Triclinic ZrTi2Nb3Ni9 from first principles

This crystal was built from Ti2Ni3 (C2/m) by replacing 66.7% of the Ti by Nb in an ordered pattern, then replacing 25% of the Nb by Zr in an ordered pattern.

How was it computed?
r2SCAN: meta-GGA DFT (our DFT code), gave the structure
HSE06: hybrid DFT (our DFT code), at the r2SCAN geometry
PBEsol: plane-wave DFT (our DFT code), relaxed for itself

Computing times, on virtual CPUs of a shared AMD EPYC server
Method | k-points | One run
r2SCAN (our DFT code) | 6×6×6 | 3.5 min on 2 CPUs
r2SCAN (VASP) | 6×6×6 | not given
PBEsol (our DFT code) | 6×6×6 | 2.2 min on 2 CPUs
r2SCAN (our DFT code, second run) | 6×6×6 | 2.9 min on 2 CPUs
HSE06 (our DFT code) | 6×6×6 | 5.3 min on 12 CPUs
One run is the wall time to compute the 15-atom cell from scratch, at fixed geometry with those k-points, plus any analysis of its bands, orbitals and charges, which differs between methods.

The properties listed below are for a state with no moment on Ni. HSE06 tends to make a metal's bands too wide and its moments too large, so a GGA is often nearer to measurement. The density of states is a broadened average over interpolated bands, and can be 20% or more from the value at the Fermi level itself.

Where are the atoms?
Triclinic, P1 (No. 1), with a = 5.971 Å, b = 5.984 Å, c = 7.015 Å, α = 115.0°, β = 115.1°, γ = 90.3°
Zr (0.216, 0.576, 0.999)
Nb (0.552, 0.913, 0.668), (0.887, 0.245, 0.333), (0.456, 0.098, 0.338)
Ti (0.768, 0.425, 0.999), (0.108, 0.764, 0.662)
Ni (0.004, 0.008, 0.998), (0.336, 0.328, 0.666), (0.675, 0.661, 0.336), (0.611, 0.801, 0.999), (0.931, 0.129, 0.662), (0.261, 0.473, 0.343), (0.400, 0.186, 0.997), (0.731, 0.531, 0.666), (0.065, 0.863, 0.334)

What is known of its stability?
Its r2SCAN energy of mixing from Ti2Nb4Ni9 and Zr4Ti2Ni9 in the Cm structure is +5 meV/atom.

What does the calculation predict?
Method | Formation energy (eV/atom) | Volume per atom (Å³) | Density of states within 0.4 eV of E_F (states/eV per atom)
r2SCAN | −0.196 | 13.36 | 0.87
HSE06 | n/a | n/a | 0.64
PBEsol | −0.239 | 13.13 | 0.93

It has no band gap in r2SCAN, and the states at the Fermi level are mainly Ni d and Nb d. It has none in HSE06 either.